Relaxed structures: Si

In pure Si, one Si atom in 36 (site 1 of 3) was replaced by Fe, Ni or Se. All runs used one cell of 36 atoms, in which the atoms and the lattice relaxed.

Si (Cmcm), relaxed in SOGGA (VASP):
{"group": "Cmcm", "cell": {"a": 3.812, "b": 10.679, "c": 12.628}, "sites": [["Si", "8f", 0, 0.0289, 0.0906], ["Si", "8f", 0, 0.2431, 0.055], ["Si", "8f", 0, 0.4287, 0.1572]]}

Si (Cmcm), relaxed in B1WC (VASP):
{"group": "Cmcm", "cell": {"a": 3.809, "b": 10.662, "c": 12.601}, "sites": [["Si", "8f", 0, 0.0288, 0.0907], ["Si", "8f", 0, 0.2428, 0.055], ["Si", "8f", 0, 0.4286, 0.1572]]}

Fe substituting for Si (site 1 of 3) in Si (Cmcm), 1 in 36, relaxed in r2SCAN (our DFT code):
36
Lattice="5.7283 -5.3377 -0.0204 -5.7283 -5.3377 -0.0204 0 -0.0486 -12.6919" pbc="T T T"
Si 0.021 -8.141 -11.999
Si -1.93 -2.803 -11.979
Si 1.909 -2.909 -11.929
Si -0.004 -10.443 -11.58
Si -1.905 -5.105 -11.56
Fe 1.909 -5.149 -11.635
Si -3.819 -6.203 -10.714
Si 0.066 -6.125 -10.739
Si 3.753 -6.125 -10.739
Si -3.819 -6.105 -8.373
Si 0.008 -6.092 -8.385
Si 3.811 -6.092 -8.385
Si -0.001 -10.365 -7.555
Si -1.909 -5.027 -7.535
Si 1.909 -5.027 -7.511
Si 0.005 -8.081 -7.083
Si -1.914 -2.743 -7.063
Si 1.909 -2.745 -7.048
Si -1.905 -7.932 -5.683
Si 1.909 -7.93 -5.681
Si -0.005 -2.594 -5.663
Si -1.909 -5.646 -5.235
Si 1.909 -5.645 -5.213
Si -0.001 -0.309 -5.214
Si -3.819 -4.588 -4.373
Si -0.007 -4.582 -4.367
Si 3.826 -4.582 -4.367
Si -3.819 -4.593 -2.02
Si -0.014 -4.595 -2.015
Si 3.833 -4.595 -2.015
Si -1.922 -5.671 -1.158
Si 1.909 -5.624 -1.161
Si 0.013 -0.333 -1.138
Si -1.911 -7.972 -0.683
Si 1.909 -7.926 -0.73
Si 0.001 -2.635 -0.663

Fe substituting for Si (site 1 of 3) in Si (Cmcm), 1 in 36, relaxed in PBEsol (our DFT code):
36
Lattice="5.7139 -5.3224 -0.0257 -5.7139 -5.3224 -0.0257 0 -0.0612 -12.6627" pbc="T T T"
Si 0.027 -8.128 -11.972
Si 1.905 -2.932 -11.892
Si -1.932 -2.806 -11.946
Si -0.006 -10.429 -11.559
Fe 1.905 -5.148 -11.624
Si -1.899 -5.107 -11.533
Si -3.809 -6.21 -10.696
Si 0.087 -6.108 -10.73
Si 3.722 -6.108 -10.73
Si -3.809 -6.092 -8.361
Si 0.011 -6.074 -8.378
Si 3.798 -6.074 -8.378
Si -0.002 -10.336 -7.555
Si -1.903 -5.013 -7.529
Si 1.905 -5.015 -7.495
Si 0.006 -8.056 -7.079
Si -1.911 -2.733 -7.053
Si 1.905 -2.737 -7.033
Si -1.898 -7.917 -5.68
Si 1.905 -7.914 -5.678
Si -0.007 -2.594 -5.655
Si -1.903 -5.635 -5.234
Si 1.905 -5.634 -5.202
Si -0.001 -0.313 -5.209
Si -3.809 -4.582 -4.37
Si -0.01 -4.574 -4.361
Si 3.819 -4.574 -4.361
Si -3.809 -4.583 -2.022
Si -0.018 -4.586 -2.014
Si 3.827 -4.586 -2.014
Si -1.921 -5.661 -1.156
Si 1.905 -5.602 -1.155
Si 0.016 -0.338 -1.13
Si -1.905 -7.962 -0.678
Si 1.905 -7.908 -0.737
Si 0 -2.639 -0.653

Fe substituting for Si (site 1 of 3) in Si (Cmcm), 1 in 36, relaxed in SOGGA (VASP):
36
Lattice="5.6974 -5.3114 -0.0261 -5.6974 -5.3114 -0.0261 0 -0.0622 -12.6367" pbc="T T T"
Si 0.028 -8.111 -11.945
Si 1.899 -2.93 -11.862
Si -1.927 -2.8 -11.919
Fe 1.899 -5.143 -11.607
Si -0.006 -10.409 -11.536
Si -1.893 -5.098 -11.51
Si -3.798 -6.201 -10.676
Si 0.088 -6.097 -10.708
Si 3.711 -6.097 -10.708
Si 0.011 -6.059 -8.362
Si 3.787 -6.059 -8.362
Si -3.798 -6.078 -8.346
Si -0.001 -10.31 -7.542
Si -1.898 -4.999 -7.516
Si 1.899 -5.001 -7.479
Si 0.007 -8.035 -7.066
Si -1.906 -2.724 -7.04
Si 1.899 -2.728 -7.019
Si -1.892 -7.9 -5.669
Si 1.899 -7.897 -5.665
Si -0.007 -2.589 -5.643
Si -1.898 -5.622 -5.227
Si 1.899 -5.621 -5.191
Si -0.001 -0.311 -5.2
Si -3.798 -4.571 -4.361
Si -0.011 -4.563 -4.353
Si 3.809 -4.563 -4.353
Si -3.798 -4.575 -2.017
Si -0.021 -4.578 -2.011
Si 3.819 -4.578 -2.011
Si -1.916 -5.655 -1.152
Si 1.899 -5.595 -1.161
Si 0.017 -0.343 -1.126
Si -1.9 -7.952 -0.674
Si 1.899 -7.894 -0.737
Si 0.001 -2.64 -0.648

Fe substituting for Si (site 1 of 3) in Si (Cmcm), 1 in 36, relaxed in B1WC (VASP):
36
Lattice="5.6959 -5.3092 -0.0215 -5.6959 -5.3092 -0.0215 0 -0.0513 -12.6009" pbc="T T T"
Si 0.023 -8.099 -11.915
Si -1.922 -2.79 -11.893
Si 1.899 -2.894 -11.839
Fe 1.899 -5.118 -11.557
Si -0.006 -10.387 -11.494
Si -1.893 -5.078 -11.473
Si 0.074 -6.092 -10.667
Si 3.724 -6.092 -10.667
Si -3.797 -6.173 -10.64
Si -3.797 -6.076 -8.313
Si 0.01 -6.061 -8.328
Si 3.787 -6.061 -8.328
Si -0.002 -10.31 -7.508
Si -1.897 -5.001 -7.486
Si 1.899 -5.001 -7.456
Si 0.005 -8.038 -7.037
Si -1.903 -2.729 -7.016
Si 1.899 -2.731 -6.997
Si -1.893 -7.893 -5.644
Si 1.899 -7.891 -5.643
Si -0.006 -2.584 -5.622
Si -1.897 -5.619 -5.199
Si 1.899 -5.619 -5.171
Si -0.002 -0.31 -5.177
Si -3.797 -4.566 -4.346
Si -0.008 -4.559 -4.336
Si 3.805 -4.559 -4.336
Si -3.797 -4.57 -2.007
Si -0.016 -4.571 -1.999
Si 3.813 -4.571 -1.999
Si 1.899 -5.597 -1.156
Si -1.913 -5.642 -1.149
Si 0.014 -0.333 -1.127
Si -1.9 -7.933 -0.677
Si 1.899 -7.89 -0.731
Si 0.002 -2.624 -0.656

Fe substituting for Si (site 1 of 3) in Si (Cmcm), 1 in 36, relaxed in HSE06 (VASP):
36
Lattice="5.7178 -5.3222 -0.0151 -5.7178 -5.3222 -0.0151 0 -0.0359 -12.6773" pbc="T T T"
Si 0.018 -8.101 -11.987
Si -1.924 -2.779 -11.972
Si 1.906 -2.864 -11.927
Si -0.007 -10.393 -11.557
Fe 1.906 -5.109 -11.608
Si -1.899 -5.071 -11.542
Si -3.812 -6.161 -10.699
Si 0.058 -6.102 -10.714
Si 3.754 -6.102 -10.714
Si -3.812 -6.089 -8.358
Si 0.008 -6.077 -8.364
Si 3.804 -6.077 -8.364
Si 0 -10.338 -7.532
Si -1.906 -5.016 -7.516
Si 1.906 -5.015 -7.493
Si 0.004 -8.059 -7.063
Si -1.91 -2.736 -7.048
Si 1.906 -2.737 -7.037
Si -1.902 -7.908 -5.671
Si 1.906 -7.907 -5.667
Si -0.004 -2.586 -5.656
Si -1.905 -5.627 -5.222
Si 1.906 -5.626 -5.2
Si -0.001 -0.305 -5.207
Si -3.812 -4.571 -4.362
Si -0.007 -4.565 -4.357
Si 3.819 -4.565 -4.357
Si -3.812 -4.574 -2.012
Si -0.012 -4.576 -2.009
Si 3.824 -4.576 -2.009
Si 1.906 -5.607 -1.156
Si -1.916 -5.644 -1.15
Si 0.01 -0.322 -1.135
Si -1.908 -7.94 -0.68
Si 1.906 -7.902 -0.721
Si 0.002 -2.618 -0.665

Fe substituting for Si (site 1 of 3) in Si (Cmcm), 1 in 36, relaxed in LDA (CP2K):
36
Lattice="5.6637 -5.2878 -0.0259 -5.6637 -5.2878 -0.0259 0 -0.0618 -12.552" pbc="T T T"
Si 0.027 -8.08 -11.863
Si 1.888 -2.918 -11.781
Si -1.915 -2.792 -11.837
Si -0.005 -10.363 -11.459
Fe 1.888 -5.118 -11.527
Si -1.883 -5.075 -11.433
Si -3.776 -6.173 -10.602
Si 0.086 -6.069 -10.636
Si 3.69 -6.069 -10.636
Si -3.776 -6.051 -8.288
Si 0.011 -6.033 -8.305
Si 3.765 -6.033 -8.305
Si -0.002 -10.264 -7.491
Si -1.886 -4.976 -7.465
Si 1.888 -4.977 -7.433
Si 0.006 -8.003 -7.021
Si -1.894 -2.715 -6.995
Si 1.888 -2.719 -6.974
Si -1.881 -7.863 -5.627
Si 1.888 -7.86 -5.625
Si -0.006 -2.575 -5.601
Si -1.887 -5.599 -5.187
Si 1.888 -5.598 -5.157
Si -0.001 -0.311 -5.161
Si -3.776 -4.551 -4.333
Si -0.009 -4.544 -4.323
Si 3.785 -4.544 -4.323
Si -3.776 -4.555 -2.004
Si -0.018 -4.557 -1.996
Si 3.794 -4.557 -1.996
Si 1.888 -5.572 -1.152
Si -1.904 -5.629 -1.149
Si 0.016 -0.341 -1.123
Si -1.888 -7.911 -0.675
Si 1.888 -7.857 -0.733
Si 0 -2.623 -0.649

Ni substituting for Si (site 1 of 3) in Si (Cmcm), 1 in 36, relaxed in r2SCAN (our DFT code):
36
Lattice="5.6643 -5.3709 0.0247 -5.6643 -5.3709 0.0247 0 0.0586 -12.7139" pbc="T T T"
Si 1.888 -2.715 -12.157
Si -1.861 -2.722 -11.969
Si -0.027 -8.093 -11.945
Si -0.099 -10.391 -11.507
Si -1.789 -5.02 -11.532
Ni 1.888 -4.869 -11.438
Si -3.776 -6.131 -10.732
Si 0.179 -6.146 -10.667
Si 3.597 -6.146 -10.667
Si -3.776 -6.17 -8.372
Si 0.009 -6.18 -8.333
Si 3.767 -6.18 -8.333
Si 0.003 -10.457 -7.468
Si -1.891 -5.086 -7.492
Si 1.888 -5.084 -7.461
Si 1.888 -2.779 -7.068
Si 0.003 -8.163 -7.025
Si -1.892 -2.792 -7.05
Si 0.005 -2.614 -5.651
Si -1.893 -7.985 -5.626
Si 1.888 -7.995 -5.615
Si -1.889 -5.689 -5.184
Si 1.888 -5.699 -5.175
Si 0.001 -0.318 -5.209
Si -3.776 -4.598 -4.321
Si 0.006 -4.602 -4.339
Si 3.77 -4.602 -4.339
Si -3.776 -4.5 -1.968
Si 0.016 -4.517 -1.994
Si 3.76 -4.517 -1.994
Si -0.024 -0.218 -1.162
Si -1.864 -5.589 -1.138
Si 1.888 -5.478 -0.934
Si -0.036 -2.505 -0.761
Si -1.852 -7.876 -0.737
Si 1.888 -7.872 -0.6

Ni substituting for Si (site 1 of 3) in Si (Cmcm), 1 in 36, relaxed in PBEsol (our DFT code):
36
Lattice="5.6437 -5.3577 0.0277 -5.6437 -5.3577 0.0277 0 0.0656 -12.692" pbc="T T T"
Si 1.881 -2.712 -12.146
Si -0.032 -8.072 -11.91
Si -1.849 -2.714 -11.938
Si -0.109 -10.37 -11.476
Si -1.772 -5.012 -11.503
Ni 1.881 -4.84 -11.407
Si -3.762 -6.121 -10.719
Si 0.2 -6.123 -10.646
Si 3.562 -6.123 -10.646
Si -3.762 -6.156 -8.364
Si 0.008 -6.166 -8.317
Si 3.754 -6.166 -8.317
Si 0.004 -10.43 -7.451
Si -1.886 -5.073 -7.479
Si 1.881 -5.069 -7.445
Si 1.881 -2.767 -7.06
Si 0.004 -8.14 -7.01
Si -1.885 -2.782 -7.038
Si -1.888 -7.967 -5.614
Si 1.881 -7.979 -5.6
Si 0.007 -2.609 -5.641
Si -1.883 -5.674 -5.174
Si 1.881 -5.687 -5.166
Si 0.002 -0.316 -5.202
Si -3.762 -4.585 -4.306
Si 0.007 -4.588 -4.332
Si 3.756 -4.588 -4.332
Si -3.762 -4.47 -1.957
Si 0.021 -4.499 -1.992
Si 3.741 -4.499 -1.992
Si -0.025 -0.206 -1.16
Si -1.857 -5.564 -1.133
Si 1.881 -5.445 -0.904
Si -0.043 -2.491 -0.765
Si -1.839 -7.849 -0.738
Si 1.881 -7.841 -0.581

Ni substituting for Si (site 1 of 3) in Si (Cmcm), 1 in 36, relaxed in SOGGA (VASP):
36
Lattice="5.6225 -5.3515 0.0258 -5.6225 -5.3515 0.0258 0 0.0613 -12.6521" pbc="T T T"
Si 1.874 -2.701 -12.115
Si -0.039 -8.074 -11.873
Si -1.835 -2.722 -11.899
Si -1.756 -5.016 -11.468
Si -0.119 -10.367 -11.442
Ni 1.874 -4.809 -11.34
Si -3.748 -6.113 -10.694
Si 0.213 -6.128 -10.622
Si 3.535 -6.128 -10.622
Si -3.748 -6.155 -8.345
Si 0.009 -6.166 -8.298
Si 3.74 -6.166 -8.298
Si -1.878 -5.071 -7.459
Si 0.004 -10.423 -7.433
Si 1.874 -5.067 -7.426
Si 0.002 -8.135 -6.996
Si -1.877 -2.784 -7.022
Si 1.874 -2.767 -7.044
Si -1.881 -7.965 -5.598
Si 1.874 -7.978 -5.588
Si 0.007 -2.614 -5.624
Si -1.875 -5.675 -5.16
Si 1.874 -5.69 -5.155
Si 0.001 -0.324 -5.186
Si -3.748 -4.584 -4.295
Si 0.009 -4.588 -4.318
Si 3.739 -4.588 -4.318
Si -3.748 -4.452 -1.952
Si 0.031 -4.491 -1.983
Si 3.717 -4.491 -1.983
Si -0.026 -0.198 -1.16
Si -1.848 -5.55 -1.134
Si 1.874 -5.43 -0.866
Si -0.046 -2.48 -0.774
Si -1.828 -7.832 -0.748
Si 1.874 -7.828 -0.576

Ni substituting for Si (site 1 of 3) in Si (Cmcm), 1 in 36, relaxed in B1WC (VASP):
36
Lattice="5.6242 -5.3449 0.0247 -5.6242 -5.3449 0.0247 0 0.0588 -12.624" pbc="T T T"
Si 1.875 -2.694 -12.091
Si -0.032 -8.061 -11.858
Si -1.843 -2.716 -11.883
Si -0.114 -10.347 -11.419
Si -1.761 -5.002 -11.444
Ni 1.875 -4.813 -11.328
Si -3.749 -6.105 -10.666
Si 0.203 -6.126 -10.593
Si 3.546 -6.126 -10.593
Si 0.011 -6.157 -8.274
Si 3.739 -6.157 -8.274
Si -3.749 -6.148 -8.321
Si 0.003 -10.411 -7.419
Si -1.878 -5.066 -7.444
Si 1.875 -5.06 -7.408
Si 0.003 -8.128 -6.979
Si -1.878 -2.783 -7.003
Si 1.875 -2.767 -7.022
Si -1.88 -7.952 -5.585
Si 1.875 -7.963 -5.575
Si 0.006 -2.607 -5.61
Si 0 -0.321 -5.171
Si -1.875 -5.666 -5.147
Si 1.875 -5.68 -5.138
Si -3.749 -4.578 -4.289
Si 0.008 -4.582 -4.308
Si 3.741 -4.582 -4.308
Si -3.749 -4.463 -1.951
Si 0.022 -4.487 -1.978
Si 3.727 -4.487 -1.978
Si -0.026 -0.205 -1.156
Si -1.849 -5.55 -1.132
Si 1.875 -5.434 -0.895
Si -0.043 -2.481 -0.767
Si -1.831 -7.826 -0.743
Si 1.875 -7.826 -0.588

Ni substituting for Si (site 1 of 3) in Si (Cmcm), 1 in 36, relaxed in HSE06 (VASP):
36
Lattice="5.6505 -5.3514 0.0285 -5.6505 -5.3514 0.0285 0 0.0674 -12.7028" pbc="T T T"
Si 1.883 -2.69 -12.179
Si -1.855 -2.709 -11.963
Si -0.028 -8.06 -11.934
Si -0.107 -10.352 -11.489
Si -1.776 -5.001 -11.517
Ni 1.883 -4.827 -11.406
Si -3.767 -6.11 -10.726
Si 0.186 -6.132 -10.643
Si 3.581 -6.132 -10.643
Si -3.767 -6.149 -8.367
Si 0.01 -6.158 -8.314
Si 3.757 -6.158 -8.314
Si 0.005 -10.421 -7.452
Si -1.889 -5.069 -7.481
Si 1.883 -5.064 -7.447
Si 1.883 -2.765 -7.059
Si 0.003 -8.133 -7.008
Si -1.887 -2.781 -7.037
Si -1.889 -7.953 -5.617
Si 1.883 -7.964 -5.604
Si 0.006 -2.602 -5.646
Si -1.886 -5.663 -5.177
Si 1.883 -5.674 -5.169
Si 0.002 -0.312 -5.206
Si -3.767 -4.576 -4.311
Si 0.007 -4.58 -4.334
Si 3.76 -4.58 -4.334
Si -3.767 -4.473 -1.959
Si 0.017 -4.493 -1.992
Si 3.75 -4.493 -1.992
Si -0.027 -0.206 -1.161
Si -1.856 -5.558 -1.133
Si 1.883 -5.439 -0.92
Si -0.044 -2.487 -0.767
Si -1.839 -7.838 -0.738
Si 1.883 -7.834 -0.587

Ni substituting for Si (site 1 of 3) in Si (Cmcm), 1 in 36, relaxed in LDA (CP2K):
36
Lattice="5.5957 -5.321 0.0259 -5.5957 -5.321 0.0259 0 0.0615 -12.578" pbc="T T T"
Si 1.865 -2.7 -12.027
Si -0.03 -8.012 -11.802
Si -1.835 -2.691 -11.828
Si -0.104 -10.292 -11.374
Si -1.762 -4.971 -11.4
Ni 1.865 -4.813 -11.312
Si -3.73 -6.082 -10.621
Si 0.196 -6.074 -10.554
Si 3.534 -6.074 -10.554
Si -3.73 -6.116 -8.287
Si 0.008 -6.125 -8.246
Si 3.722 -6.125 -8.246
Si 0.003 -10.359 -7.389
Si -1.869 -5.038 -7.415
Si 1.865 -5.036 -7.381
Si 0.004 -8.087 -6.954
Si -1.869 -2.766 -6.98
Si 1.865 -2.754 -6.999
Si -1.871 -7.915 -5.563
Si 1.865 -7.925 -5.551
Si 0.006 -2.594 -5.588
Si 0.001 -0.32 -5.153
Si 1.865 -5.652 -5.118
Si -1.867 -5.641 -5.127
Si -3.73 -4.557 -4.272
Si 0.006 -4.56 -4.293
Si 3.724 -4.56 -4.293
Si 0.018 -4.471 -1.973
Si 3.712 -4.471 -1.973
Si -3.73 -4.445 -1.943
Si -1.842 -5.531 -1.123
Si -0.023 -0.21 -1.149
Si 1.865 -5.415 -0.907
Si -0.039 -2.476 -0.759
Si -1.826 -7.797 -0.733
Si 1.865 -7.79 -0.586

Se substituting for Si (site 1 of 3) in Si (Cmcm), 1 in 36, spin-polarized, relaxed in r2SCAN (our DFT code):
36
Lattice="5.8099 -5.3726 0.0011 -5.8099 -5.3726 0.0011 0 0.0026 -12.6035" pbc="T T T"
Si 1.937 -2.573 -12.062
Si -0.044 -8.143 -11.915
Si -1.892 -2.771 -11.916
Si 0.008 -10.432 -11.468
Si -1.945 -5.059 -11.469
Se 1.937 -4.972 -11.337
Si -0.191 -6.26 -10.573
Si 4.064 -6.26 -10.573
Si -3.873 -6.075 -10.628
Si -0.016 -6.163 -8.26
Si 3.889 -6.163 -8.26
Si -3.873 -6.141 -8.277
Si 1.937 -5.074 -7.484
Si 0.002 -10.453 -7.438
Si -1.939 -5.08 -7.439
Si -0.005 -8.158 -6.976
Si -1.932 -2.785 -6.978
Si 1.937 -2.777 -6.996
Si -1.945 -7.998 -5.606
Si 1.937 -8.001 -5.618
Si 0.009 -2.625 -5.608
Si 1.937 -5.702 -5.181
Si -1.938 -5.698 -5.139
Si 0.001 -0.325 -5.141
Si -3.873 -4.618 -4.327
Si 0.015 -4.638 -4.332
Si 3.858 -4.638 -4.332
Si -3.873 -4.565 -1.983
Si 0.01 -4.59 -1.976
Si 3.864 -4.59 -1.976
Si -1.935 -5.641 -1.164
Si -0.002 -0.269 -1.165
Si 1.937 -5.657 -1.103
Si -1.917 -7.938 -0.75
Si -0.02 -2.565 -0.752
Si 1.937 -7.971 -0.619

Se substituting for Si (site 1 of 3) in Si (Cmcm), 1 in 36, spin-polarized, relaxed in PBEsol (our DFT code):
36
Lattice="5.8087 -5.3547 -0.0006 -5.8087 -5.3547 -0.0006 0 -0.0014 -12.5534" pbc="T T T"
Si 1.936 -2.568 -12.009
Si -0.036 -8.116 -11.875
Si -1.9 -2.761 -11.874
Si 0.013 -10.4 -11.426
Si -1.95 -5.045 -11.425
Se 1.936 -4.978 -11.299
Si -3.872 -6.063 -10.573
Si -0.17 -6.221 -10.538
Si 4.043 -6.221 -10.538
Si -3.872 -6.117 -8.23
Si -0.01 -6.132 -8.22
Si 3.883 -6.132 -8.22
Si 0.001 -10.413 -7.415
Si -1.937 -5.058 -7.414
Si 1.936 -5.052 -7.45
Si 1.936 -2.762 -6.959
Si -0.005 -8.124 -6.948
Si -1.931 -2.77 -6.947
Si -1.943 -7.974 -5.588
Si 1.936 -7.979 -5.603
Si 0.007 -2.619 -5.587
Si 1.936 -5.686 -5.155
Si -1.935 -5.681 -5.119
Si -0.001 -0.326 -5.119
Si -3.872 -4.608 -4.322
Si 0.014 -4.626 -4.322
Si 3.858 -4.626 -4.322
Si -3.872 -4.562 -1.983
Si 0.008 -4.584 -1.971
Si 3.865 -4.584 -1.971
Si -1.938 -5.631 -1.164
Si 0.002 -0.276 -1.164
Si 1.936 -5.65 -1.117
Si -1.913 -7.923 -0.745
Si -0.023 -2.569 -0.744
Si 1.936 -7.957 -0.628

Se substituting for Si (site 1 of 3) in Si (Cmcm), 1 in 36, spin-polarized, relaxed in SOGGA (VASP):
36
Lattice="5.8081 -5.3361 -0.0029 -5.8081 -5.3361 -0.0029 0 -0.0067 -12.5005" pbc="T T T"
Si 1.936 -2.563 -11.961
Si -0.031 -8.089 -11.827
Si -1.905 -2.752 -11.824
Si 0.021 -10.369 -11.384
Si -1.957 -5.033 -11.381
Se 1.936 -4.966 -11.25
Si -0.165 -6.189 -10.501
Si 4.037 -6.189 -10.501
Si -3.872 -6.052 -10.522
Si -3.872 -6.094 -8.184
Si -0.008 -6.106 -8.184
Si 3.88 -6.106 -8.184
Si 0 -10.376 -7.388
Si -1.936 -5.04 -7.385
Si 1.936 -5.03 -7.424
Si -0.007 -8.094 -6.921
Si -1.929 -2.758 -6.919
Si 1.936 -2.751 -6.921
Si -1.941 -7.952 -5.568
Si 1.936 -7.956 -5.591
Si 0.005 -2.616 -5.566
Si -1.933 -5.666 -5.097
Si 1.936 -5.671 -5.139
Si -0.003 -0.33 -5.094
Si -3.872 -4.598 -4.317
Si 0.015 -4.617 -4.311
Si 3.857 -4.617 -4.311
Si 0.007 -4.577 -1.963
Si 3.865 -4.577 -1.963
Si -3.872 -4.549 -1.982
Si -1.942 -5.616 -1.166
Si 0.006 -0.28 -1.163
Si 1.936 -5.631 -1.109
Si -1.908 -7.904 -0.742
Si -0.028 -2.568 -0.739
Si 1.936 -7.934 -0.631

Se substituting for Si (site 1 of 3) in Si (Cmcm), 1 in 36, spin-polarized, relaxed in LDA (CP2K):
36
Lattice="5.7488 -5.3244 -0.0007 -5.7488 -5.3244 -0.0007 0 -0.0016 -12.4558" pbc="T T T"
Si 1.916 -2.555 -11.911
Si -0.038 -8.072 -11.78
Si -1.878 -2.748 -11.779
Si 0.009 -10.337 -11.335
Si -1.926 -5.013 -11.335
Se 1.916 -4.946 -11.203
Si -0.171 -6.193 -10.454
Si 4.003 -6.193 -10.454
Si -3.833 -6.026 -10.497
Si -3.833 -6.084 -8.173
Si -0.011 -6.101 -8.159
Si 3.844 -6.101 -8.159
Si 0.001 -10.352 -7.358
Si -1.918 -5.027 -7.357
Si 1.916 -5.02 -7.396
Si -0.005 -8.081 -6.899
Si -1.911 -2.757 -6.898
Si 1.916 -2.748 -6.912
Si 1.916 -7.932 -5.552
Si -1.924 -7.927 -5.54
Si 0.007 -2.602 -5.539
Si -1.916 -5.651 -5.079
Si 1.916 -5.656 -5.116
Si 0 -0.327 -5.078
Si -3.833 -4.581 -4.284
Si 0.015 -4.597 -4.286
Si 3.818 -4.597 -4.286
Si 0.007 -4.556 -1.955
Si 3.825 -4.556 -1.955
Si -3.833 -4.535 -1.965
Si -1.917 -5.601 -1.155
Si 0 -0.276 -1.154
Si 1.916 -5.623 -1.114
Si -1.895 -7.876 -0.745
Si -0.021 -2.551 -0.744
Si 1.916 -7.909 -0.626
